Relaxed structures: SbSe2

In SbSe2, a fraction x of the Sb atoms was replaced by Bi. Every composition used one cell of 12 atoms with 4 of these sites, and the atoms and the lattice relaxed.

SbSe2 (P-1), relaxed in r2SCAN+D3(BJ) (VASP):
{"group": "P-1", "cell": {"a": 4.027, "b": 5.978, "c": 7.933, "alpha": 108.4, "beta": 90.13, "gamma": 109.58}, "sites": [["Sb", "2i", 0.1055, 0.2107, 0.3264], ["Se", "2i", 0.346, 0.6929, 0.3959], ["Se", "2i", 0.3905, 0.778, 0.9271]]}

SbSe2 (P-1), relaxed in rev-vdW-DF2 (Quantum ESPRESSO):
{"group": "P-1", "cell": {"a": 4.049, "b": 5.937, "c": 7.935, "alpha": 107.3, "beta": 90.19, "gamma": 109.77}, "sites": [["Sb", "2i", 0.1043, 0.2084, 0.3277], ["Se", "2i", 0.3483, 0.698, 0.3922], ["Se", "2i", 0.3897, 0.7749, 0.9274]]}

SbSe2 (P-1), relaxed in HSE06+D3 (VASP):
{"group": "P-1", "cell": {"a": 4.024, "b": 6.007, "c": 8.03, "alpha": 109.57, "beta": 90.06, "gamma": 109.55}, "sites": [["Sb", "2i", 0.1067, 0.2126, 0.3247], ["Se", "2i", 0.3467, 0.6936, 0.4019], ["Se", "2i", 0.39, 0.7789, 0.9243]]}

BiSb3Se8 (P1), relaxed in rev-vdW-DF2 (Quantum ESPRESSO):
12
Lattice="2.0469 5.5864 0.0004 8.1343 0.0196 0.0252 -2.0493 3.1093 -7.5776" pbc="T T T"
Se 2.098 7.62 -7.04
Se 6.073 7.635 -7.027
Sb 2.027 2.765 -5.083
Bi 6.102 2.83 -5.077
Se 8.132 5.744 -4.551
Se 4.071 5.772 -4.602
Se 0.019 2.917 -2.942
Se 4.034 2.954 -2.938
Sb 2.039 5.927 -2.482
Sb 6.111 5.967 -2.471
Se 6.08 1.085 -0.552
Se 2.007 1.077 -0.546

BiSb3Se8 (P1), relaxed in HSE06+D3 (VASP):
12
Lattice="2.0224 5.6416 0.098 8.0984 -0.0023 0.0072 -2.0321 3.0115 -7.4986" pbc="T T T"
Se 2.074 7.604 -6.869
Se 6.012 7.606 -6.863
Sb 2.021 2.669 -5.054
Bi 6.08 2.714 -5.035
Se 8.08 5.746 -4.38
Se 4.04 5.792 -4.43
Se 0.025 2.847 -2.941
Se 4.015 2.876 -2.95
Sb 2.03 5.968 -2.357
Sb 6.081 6.001 -2.352
Se 2.01 1.046 -0.557
Se 6.065 1.037 -0.573

BiSbSe4 (P-1), relaxed in rev-vdW-DF2 (Quantum ESPRESSO):
{"group": "P-1", "cell": {"a": 5.965, "b": 8.169, "c": 8.512, "alpha": 104.39, "beta": 105.13, "gamma": 110.74}, "sites": [["Bi", "2i", 0.1318, 0.1135, 0.3279], ["Sb", "2i", 0.1168, 0.6112, 0.328], ["Se", "2i", 0.152, 0.2821, 0.9276], ["Se", "2i", 0.1526, 0.7722, 0.9299], ["Se", "2i", 0.3117, 0.4851, 0.6119], ["Se", "2i", 0.3117, 0.9773, 0.608]]}

Bi3SbSe8 (P1), relaxed in rev-vdW-DF2 (Quantum ESPRESSO):
12
Lattice="2.066 5.5806 -0.0429 8.1979 0.0247 0.0286 -2.0665 3.1635 -7.696" pbc="T T T"
Se 2.068 7.681 -7.192
Se 6.178 7.688 -7.192
Bi 2.044 2.834 -5.17
Bi 6.145 2.885 -5.146
Se 4.125 5.736 -4.695
Se 8.182 5.781 -4.69
Se -0.002 2.999 -3.008
Se 4.089 2.965 -2.959
Bi 2.05 5.907 -2.557
Sb 6.159 5.966 -2.546
Se 2.075 1.078 -0.563
Se 6.073 1.093 -0.545

Bi3SbSe8 (P1), relaxed in HSE06+D3 (VASP):
12
Lattice="2.0385 5.6178 0.0339 8.1893 -0.0118 0 -2.0517 3.0847 -7.6232" pbc="T T T"
Se 6.136 7.649 -7.061
Se 2.029 7.67 -7.047
Bi 2.047 2.729 -5.138
Bi 6.14 2.775 -5.112
Se 4.101 5.732 -4.551
Se 8.157 5.77 -4.562
Se 0.005 2.945 -3.013
Se 4.089 2.879 -2.97
Bi 2.031 5.944 -2.475
Sb 6.136 5.974 -2.444
Se 2.111 1.043 -0.584
Se 6.075 1.034 -0.578

BiSe2 (P-1), relaxed in r2SCAN+D3(BJ) (VASP):
{"group": "P-1", "cell": {"a": 4.105, "b": 5.956, "c": 8.03, "alpha": 106.13, "beta": 90.61, "gamma": 109.65}, "sites": [["Bi", "2i", 0.1011, 0.2034, 0.3273], ["Se", "2i", 0.3489, 0.7023, 0.3912], ["Se", "2i", 0.3975, 0.7808, 0.9302]]}

BiSe2 (P-1), relaxed in rev-vdW-DF2 (Quantum ESPRESSO):
{"group": "P-1", "cell": {"a": 4.111, "b": 5.914, "c": 8.036, "alpha": 105.1, "beta": 91.02, "gamma": 109.48}, "sites": [["Bi", "2i", 0.0983, 0.2002, 0.328], ["Se", "2i", 0.3502, 0.7067, 0.3883], ["Se", "2i", 0.4018, 0.7779, 0.9307]]}
